Relaxed structures: VIrCoGa

One point defect at a time was put into VIrCoGa: V vacancy; Ga vacancy; Ir vacancy. The perfect cell has 32 atoms. Its lattice was held, and the atoms relaxed.

A neutral V vacancy in VIrCoGa (F-43m), 32-atom cell, spin-polarized, relaxed in r2SCAN:
{"group": "F-43m", "cell": {"a": 11.862}, "sites": [["Co", "16e", 0.1226, 0.1226, 0.6226], ["Co", "16e", 0.1268, 0.1268, 0.1268], ["Ga", "4c", 0.25, 0.25, 0.25], ["Ga", "4d", 0.25, 0.25, 0.75], ["Ga", "24f", 0, 0, 0.2443], ["Ir", "16e", 0.1253, 0.1253, 0.3747], ["Ir", "16e", 0.1293, 0.1293, 0.8707], ["V", "4b", 0, 0, 0.5], ["V", "24g", 0.0005, 0.25, 0.75]]}

A neutral V vacancy in VIrCoGa (F-43m), 32-atom cell, spin-polarized, relaxed in PBEsol:
{"group": "F-43m", "cell": {"a": 11.783}, "sites": [["Co", "16e", 0.1225, 0.1225, 0.6225], ["Co", "16e", 0.1277, 0.1277, 0.1277], ["Ga", "4c", 0.25, 0.25, 0.25], ["Ga", "4d", 0.25, 0.25, 0.75], ["Ga", "24f", 0, 0, 0.2449], ["Ir", "16e", 0.1253, 0.1253, 0.3747], ["Ir", "16e", 0.128, 0.128, 0.872], ["V", "4b", 0, 0, 0.5], ["V", "24g", 0.0004, 0.25, 0.75]]}

A neutral Ga vacancy in VIrCoGa (F-43m), 32-atom cell, spin-polarized, relaxed in r2SCAN:
{"group": "F-43m", "cell": {"a": 11.862}, "sites": [["Co", "16e", 0.1253, 0.1253, 0.1253], ["Co", "16e", 0.1315, 0.1315, 0.6315], ["Ga", "4c", 0.25, 0.25, 0.25], ["Ga", "24f", 0, 0, 0.2506], ["Ir", "16e", 0.1249, 0.1249, 0.3751], ["Ir", "16e", 0.1275, 0.1275, 0.8725], ["V", "4a", 0, 0, 0], ["V", "4b", 0, 0, 0.5], ["V", "24g", 0.0023, 0.25, 0.75]]}

A neutral Ga vacancy in VIrCoGa (F-43m), 32-atom cell, spin-polarized, relaxed in PBEsol:
{"group": "F-43m", "cell": {"a": 11.783}, "sites": [["Co", "16e", 0.1263, 0.1263, 0.1263], ["Co", "16e", 0.131, 0.131, 0.631], ["Ga", "4c", 0.25, 0.25, 0.25], ["Ga", "24f", 0, 0, 0.2489], ["Ir", "16e", 0.1247, 0.1247, 0.3753], ["Ir", "16e", 0.1292, 0.1292, 0.8708], ["V", "4a", 0, 0, 0], ["V", "4b", 0, 0, 0.5], ["V", "24g", 0.0025, 0.25, 0.75]]}

A neutral Ir vacancy in VIrCoGa (F-43m), 32-atom cell, spin-polarized, relaxed in r2SCAN:
{"group": "F-43m", "cell": {"a": 11.862}, "sites": [["Co", "4c", 0.25, 0.25, 0.25], ["Co", "4d", 0.25, 0.25, 0.75], ["Co", "24f", 0, 0, 0.2529], ["Ga", "16e", 0.1123, 0.1123, 0.8877], ["Ga", "16e", 0.1258, 0.1258, 0.3742], ["Ir", "4b", 0, 0, 0.5], ["Ir", "24g", 0.0022, 0.25, 0.75], ["V", "16e", 0.1222, 0.1222, 0.1222], ["V", "16e", 0.1265, 0.1265, 0.6265]]}

A neutral Ir vacancy in VIrCoGa (F-43m), 32-atom cell, spin-polarized, relaxed in PBEsol:
{"group": "F-43m", "cell": {"a": 11.783}, "sites": [["Co", "4c", 0.25, 0.25, 0.25], ["Co", "4d", 0.25, 0.25, 0.75], ["Co", "24f", 0, 0, 0.2536], ["Ga", "16e", 0.1102, 0.1102, 0.8898], ["Ga", "16e", 0.1256, 0.1256, 0.3744], ["Ir", "4b", 0, 0, 0.5], ["Ir", "24g", 0.0029, 0.25, 0.75], ["V", "16e", 0.1233, 0.1233, 0.1233], ["V", "16e", 0.127, 0.127, 0.627]]}
